Relaxed structures: ScAuSnS2Se

Films of ScAuSnS2Se with (010) faces were cut to different thicknesses. Each has the bulk's composition, and bare surfaces. Indices refer to the conventional cell of the ordered crystal (Cmcm). The in-plane lattice was held at the bulk's, and all atoms relaxed.

ScAuSnS2Se (Cmcm), relaxed in PBEsol:
{"group": "Cmcm", "cell": {"a": 3.842, "b": 13.817, "c": 10.138}, "sites": [["Au", "4c", 0, 0.3506, 0.75], ["S", "8f", 0, 0.374, 0.521], ["Sc", "4a", 0, 0, 0], ["Se", "4c", 0, 0.0509, 0.75], ["Sn", "4c", 0, 0.3044, 0.25]]}

ScAuSnS2Se (Cmcm), relaxed in r2SCAN:
{"group": "Cmcm", "cell": {"a": 3.882, "b": 14.089, "c": 10.239}, "sites": [["Au", "4c", 0, 0.3473, 0.75], ["S", "8f", 0, 0.3757, 0.5234], ["Sc", "4a", 0, 0, 0], ["Se", "4c", 0, 0.0522, 0.75], ["Sn", "4c", 0, 0.3078, 0.25]]}

The (010) surface of ScAuSnS2Se (Cmcm), 7.0 Å film, relaxed in HSE06:
12
Lattice="10.2311 0 0 0 3.8743 0 0 0 18.4123" pbc="T T F"
Sn 2.558 0 6.489
Au 7.673 0 7.227
S 5.365 0 7.473
S 9.981 0 7.473
Se 2.558 1.937 8.338
Sc 0 1.937 9.206
Sc 5.116 1.937 9.206
Se 7.673 1.937 10.075
S 0.25 0 10.939
S 4.866 0 10.939
Au 2.558 0 11.185
Sn 7.673 0 11.923

The (010) surface of ScAuSnS2Se (Cmcm), 7.0 Å film, relaxed in PBEsol:
12
Lattice="10.1392 0 0 0 3.8413 0 0 0 18.4123" pbc="T T F"
Sn 2.535 0 6.487
Au 7.604 0 7.339
S 5.304 0 7.482
S 9.904 0 7.482
Se 2.535 1.921 8.357
Sc 0 1.921 9.206
Sc 5.07 1.921 9.206
Se 7.604 1.921 10.055
S 0.235 0 10.93
S 4.835 0 10.93
Au 2.535 0 11.073
Sn 7.604 0 11.925

The (010) surface of ScAuSnS2Se (Cmcm), 7.0 Å film, relaxed in r2SCAN:
12
Lattice="10.2385 0 0 0 3.8826 0 0 0 18.4123" pbc="T T F"
Sn 2.56 0 6.484
Au 7.679 0 7.246
S 5.374 0 7.471
S 9.984 0 7.471
Se 2.56 1.941 8.338
Sc 0 1.941 9.206
Sc 5.119 1.941 9.206
Se 7.679 1.941 10.074
S 0.255 0 10.942
S 4.864 0 10.942
Au 2.56 0 11.166
Sn 7.679 0 11.928

The (010) surface of ScAuSnS2Se (Cmcm), 14.0 Å film, relaxed in HSE06:
24
Lattice="10.2311 0 0 0 3.8743 0 0 0 25.405" pbc="T T F"
Sn 2.558 0 6.449
Au 7.673 0 7.122
S 5.362 0 7.352
S 9.984 0 7.352
Se 2.558 1.937 8.311
Sc 5.167 1.937 9.075
Sc 10.179 1.937 9.075
Se 7.673 1.937 9.964
S 0.246 0 10.824
S 4.87 0 10.824
Au 2.558 0 11.213
Sn 7.673 0 11.887
Sn 2.558 1.937 13.518
Au 7.673 1.937 14.192
S 5.361 1.937 14.581
S 9.985 1.937 14.581
Se 2.558 0 15.441
Sc 0.052 0 16.33
Sc 5.064 0 16.33
Se 7.673 0 17.094
S 0.247 1.937 18.053
S 4.869 1.937 18.053
Au 2.558 1.937 18.283
Sn 7.673 1.937 18.956

The (010) surface of ScAuSnS2Se (Cmcm), 14.0 Å film, relaxed in PBEsol:
24
Lattice="10.1392 0 0 0 3.8413 0 0 0 25.405" pbc="T T F"
Sn 2.535 0 6.61
S 5.296 0 7.44
Au 7.604 0 7.402
S 9.912 0 7.44
Se 2.535 1.921 8.502
Sc 5.16 1.921 9.146
Sc 10.049 1.921 9.146
Se 7.604 1.921 10.056
S 0.221 0 10.905
S 4.849 0 10.905
Au 2.535 0 11.255
Sn 7.604 0 12.019
Sn 2.535 1.921 13.386
Au 7.604 1.921 14.15
S 5.29 1.921 14.5
S 9.918 1.921 14.5
Se 2.535 0 15.349
Sc 0.09 0 16.259
Sc 4.98 0 16.259
Se 7.604 0 16.903
S 0.227 1.921 17.965
Au 2.535 1.921 18.003
S 4.843 1.921 17.965
Sn 7.604 1.921 18.795

The (010) surface of ScAuSnS2Se (Cmcm), 14.0 Å film, relaxed in r2SCAN:
24
Lattice="10.2385 0 0 0 3.8826 0 0 0 25.405" pbc="T T F"
Sn 2.56 0 6.508
Au 7.679 0 7.187
S 5.37 0 7.386
S 9.988 0 7.386
Se 2.56 1.941 8.378
Sc 5.185 1.941 9.11
Sc 10.173 1.941 9.11
Se 7.679 1.941 9.994
S 0.246 0 10.871
S 4.873 0 10.871
Au 2.56 0 11.279
Sn 7.679 0 11.938
Sn 2.56 1.941 13.467
Au 7.679 1.941 14.127
S 5.365 1.941 14.534
S 9.993 1.941 14.534
Se 2.56 0 15.411
Sc 0.066 0 16.295
Sc 5.054 0 16.295
Se 7.679 0 17.027
S 0.25 1.941 18.019
S 4.869 1.941 18.019
Au 2.56 1.941 18.218
Sn 7.679 1.941 18.897

The (010) surface of ScAuSnS2Se (Cmcm), 21.0 Å film, relaxed in HSE06:
36
Lattice="10.2311 0 0 0 3.8743 0 0 0 32.3978" pbc="T T F"
Sn 2.558 0 6.372
Au 7.673 0 7.043
S 5.362 0 7.275
S 9.985 0 7.275
Se 2.558 1.937 8.234
Sc 5.165 1.937 8.999
Sc 10.182 1.937 8.999
Se 7.673 1.937 9.877
S 0.249 0 10.75
S 4.867 0 10.75
Au 2.558 0 11.152
Sn 7.673 0 11.8
Sn 2.558 1.937 13.466
Au 7.673 1.937 14.095
S 5.356 1.937 14.46
S 9.991 1.937 14.46
Se 2.558 0 15.409
Sc 0 0 16.199
Sc 5.116 0 16.199
Se 7.673 0 16.988
S 0.24 1.937 17.938
S 4.875 1.937 17.938
Au 2.558 1.937 18.303
Sn 7.673 1.937 18.931
Sn 2.558 0 20.598
Au 7.673 0 21.246
S 5.364 0 21.648
S 9.983 0 21.648
Se 2.558 1.937 22.521
Sc 0.049 1.937 23.399
Sc 5.066 1.937 23.399
Se 7.673 1.937 24.164
S 0.246 0 25.123
S 4.869 0 25.123
Au 2.558 0 25.354
Sn 7.673 0 26.026

The (010) surface of ScAuSnS2Se (Cmcm), 21.0 Å film, relaxed in PBEsol:
36
Lattice="10.1392 0 0 0 3.8413 0 0 0 32.3978" pbc="T T F"
Sn 2.535 0 6.668
S 5.295 0 7.494
Au 7.604 0 7.464
S 9.913 0 7.494
Se 2.535 1.921 8.559
Sc 5.156 1.921 9.199
Sc 10.053 1.921 9.199
Se 7.604 1.921 10.091
S 0.226 0 10.962
S 4.844 0 10.962
Au 2.535 0 11.344
Sn 7.604 0 12.053
Sn 2.535 1.921 13.477
Au 7.604 1.921 14.181
S 5.277 1.921 14.463
S 9.931 1.921 14.463
Se 2.535 0 15.481
Sc 0 0 16.199
Sc 5.07 0 16.199
Se 7.604 0 16.917
S 0.208 1.921 17.934
S 4.862 1.921 17.934
Au 2.535 1.921 18.216
Sn 7.604 1.921 18.92
Sn 2.535 0 20.345
Au 7.604 0 21.053
S 5.296 0 21.436
S 9.913 0 21.436
Se 2.535 1.921 22.307
Sc 0.086 1.921 23.199
Sc 4.984 1.921 23.199
Se 7.604 1.921 23.839
S 0.226 0 24.904
Au 2.535 0 24.934
S 4.844 0 24.904
Sn 7.604 0 25.73

The (010) surface of ScAuSnS2Se (Cmcm), 21.0 Å film, relaxed in r2SCAN:
36
Lattice="10.2385 0 0 0 3.8826 0 0 0 32.3978" pbc="T T F"
Sn 2.56 0 6.489
Au 7.679 0 7.161
S 5.369 0 7.368
S 9.989 0 7.368
Se 2.56 1.941 8.359
Sc 5.181 1.941 9.092
Sc 10.177 1.941 9.092
Se 7.679 1.941 9.957
S 0.25 0 10.855
S 4.87 0 10.855
Au 2.56 0 11.284
Sn 7.679 0 11.902
Sn 2.56 1.941 13.477
Au 7.679 1.941 14.075
S 5.356 1.941 14.452
S 10.002 1.941 14.452
Se 2.56 0 15.45
Sc 0 0 16.199
Sc 5.119 0 16.199
Se 7.679 0 16.948
S 0.237 1.941 17.946
S 4.883 1.941 17.946
Au 2.56 1.941 18.323
Sn 7.679 1.941 18.921
Sn 2.56 0 20.496
Au 7.679 0 21.114
S 5.369 0 21.543
S 9.989 0 21.543
Se 2.56 1.941 22.441
Sc 0.062 1.941 23.306
Sc 5.058 1.941 23.306
Se 7.679 1.941 24.038
S 0.25 0 25.03
S 4.869 0 25.03
Au 2.56 0 25.237
Sn 7.679 0 25.909
